Relaxed structures: CdSO4

In CdSO4, one Cd atom in 4 was replaced by Ga or Sb. All runs used one cell of 24 atoms, in which the atoms and the lattice relaxed.

Sb substituting for Cd in CdSO4 (Pmn21), 1 in 4, relaxed in PBE (VASP):
24
Lattice="0 4.9124 4.8975 0 -4.9689 4.9527 6.787 -4.9407 0.0276" pbc="T T T"
S 3.379 -3.448 1.307
Cd 0.022 0.717 1.283
O 3.379 -1.993 1.442
O 3.379 -3.979 2.747
O 5.607 -5.803 2.962
O 1.188 -0.807 3.025
O 0.036 -2.981 3.262
O 6.722 -2.981 3.262
Sb 3.379 -5.92 3.517
S 0.015 -1.541 3.6
S 6.744 -1.541 3.6
Cd 3.379 -0.692 3.701
O 0.027 3.544 5.048
O 6.731 -6.338 5.103
O 2.17 -4.052 5.426
O 4.588 -4.052 5.426
O 2.181 0.941 5.476
O 4.578 0.941 5.476
O 3.379 -1.922 5.725
S 3.379 -3.398 6.014
Cd 6.737 -4.252 6.236
O 3.379 -3.554 7.514
O 1.151 -0.891 7.859
O 5.57 -5.776 7.978
